Relaxed structures: TaAuAg

Films of TaAuAg with (110) faces were cut to different thicknesses. Each has the bulk's composition, and bare surfaces. The in-plane lattice was held at the bulk's, and all atoms relaxed.

TaAuAg (P4/nmm), relaxed in PBEsol:
{"group": "P4/nmm", "origin": 2, "cell": {"a": 2.837, "c": 12.659}, "sites": [["Ag", "2c", 0.25, 0.25, 0.5817], ["Au", "2c", 0.25, 0.25, 0.2506], ["Ta", "2c", 0.25, 0.25, 0.9127]]}

The (110) surface of TaAuAg (P4/nmm), 4.0 Å film, relaxed in r2SCAN:
12
Lattice="12.828 0 0 0 4.0389 0 0 0 15.0153" pbc="T T F"
Ag 5.33 1.01 6.545
Au 9.672 1.01 6.455
Au 3.156 3.029 6.455
Ag 7.498 3.029 6.545
Ta 1.036 1.01 6.593
Ta 11.792 3.029 6.593
Ta 11.792 1.01 8.422
Ta 1.036 3.029 8.422
Ag 7.498 1.01 8.47
Ag 5.33 3.029 8.47
Au 3.156 1.01 8.56
Au 9.672 3.029 8.56

The (110) surface of TaAuAg (P4/nmm), 4.0 Å film, relaxed in PBEsol:
12
Lattice="12.6573 0 0 0 4.013 0 0 0 15.0153" pbc="T T F"
Ag 5.27 1.003 6.547
Au 9.515 1.003 6.481
Au 3.143 3.01 6.481
Ag 7.388 3.01 6.547
Ta 1.043 1.003 6.6
Ta 11.614 3.01 6.6
Ta 11.614 1.003 8.416
Ta 1.043 3.01 8.416
Au 3.143 1.003 8.534
Ag 7.388 1.003 8.468
Ag 5.27 3.01 8.468
Au 9.515 3.01 8.534

The (110) surface of TaAuAg (P4/nmm), 6.0 Å film, relaxed in r2SCAN:
18
Lattice="12.828 0 0 0 4.0389 0 0 0 17.0306" pbc="T T F"
Au 9.717 1.01 6.406
Au 3.111 3.029 6.406
Ag 5.303 1.01 6.484
Ag 7.525 3.029 6.484
Ta 0.974 1.01 6.642
Ta 11.854 3.029 6.642
Au 3.264 1.01 8.515
Ag 7.434 1.01 8.515
Ta 11.632 1.01 8.515
Ta 1.196 3.029 8.515
Ag 5.394 3.029 8.515
Au 9.564 3.029 8.515
Ta 0.974 1.01 10.389
Ta 11.854 3.029 10.389
Ag 5.303 1.01 10.546
Ag 7.525 3.029 10.546
Au 9.717 1.01 10.624
Au 3.111 3.029 10.624

The (110) surface of TaAuAg (P4/nmm), 6.0 Å film, relaxed in PBEsol:
18
Lattice="12.6573 0 0 0 4.013 0 0 0 17.0306" pbc="T T F"
Ag 5.246 1.003 6.508
Au 9.552 1.003 6.451
Au 3.106 3.01 6.451
Ag 7.411 3.01 6.508
Ta 0.978 1.003 6.641
Ta 11.68 3.01 6.641
Au 3.227 1.003 8.515
Ag 7.34 1.003 8.515
Ta 11.474 1.003 8.515
Ta 1.183 3.01 8.515
Ag 5.317 3.01 8.515
Au 9.431 3.01 8.515
Ta 0.978 1.003 10.39
Ta 11.68 3.01 10.39
Ag 5.246 1.003 10.522
Ag 7.411 3.01 10.522
Au 9.552 1.003 10.58
Au 3.106 3.01 10.58

The (110) surface of TaAuAg (P4/nmm), 8.1 Å film, relaxed in r2SCAN:
24
Lattice="12.828 0 0 0 4.0389 0 0 0 19.046" pbc="T T F"
Ag 5.294 1.01 6.449
Au 9.752 1.01 6.42
Au 3.076 3.029 6.42
Ag 7.534 3.029 6.449
Ta 0.985 1.01 6.621
Ta 11.843 3.029 6.621
Au 3.251 1.01 8.5
Ag 7.442 1.01 8.456
Ta 11.683 1.01 8.532
Ta 1.145 3.029 8.532
Ag 5.386 3.029 8.456
Au 9.577 3.029 8.5
Ta 1.145 1.01 10.514
Au 9.577 1.01 10.546
Au 3.251 3.029 10.546
Ta 11.683 3.029 10.514
Ag 5.386 1.01 10.59
Ag 7.442 3.029 10.59
Ta 11.843 1.01 12.425
Ta 0.985 3.029 12.425
Au 3.076 1.01 12.626
Ag 7.534 1.01 12.597
Ag 5.294 3.029 12.597
Au 9.752 3.029 12.626

The (110) surface of TaAuAg (P4/nmm), 8.1 Å film, relaxed in PBEsol:
24
Lattice="12.6573 0 0 0 4.013 0 0 0 19.046" pbc="T T F"
Ag 5.237 1.003 6.48
Au 9.576 1.003 6.464
Au 3.081 3.01 6.464
Ag 7.42 3.01 6.48
Ta 0.996 1.003 6.633
Ta 11.662 3.01 6.633
Au 3.22 1.003 8.513
Ag 7.339 1.003 8.469
Ta 11.519 1.003 8.528
Ta 1.138 3.01 8.528
Ag 5.318 3.01 8.469
Au 9.437 3.01 8.513
Ta 1.138 1.003 10.518
Au 9.437 1.003 10.533
Au 3.22 3.01 10.533
Ta 11.519 3.01 10.518
Ag 5.318 1.003 10.577
Ag 7.339 3.01 10.577
Ta 11.662 1.003 12.413
Ta 0.996 3.01 12.413
Au 3.081 1.003 12.582
Ag 7.42 1.003 12.566
Ag 5.237 3.01 12.566
Au 9.576 3.01 12.582
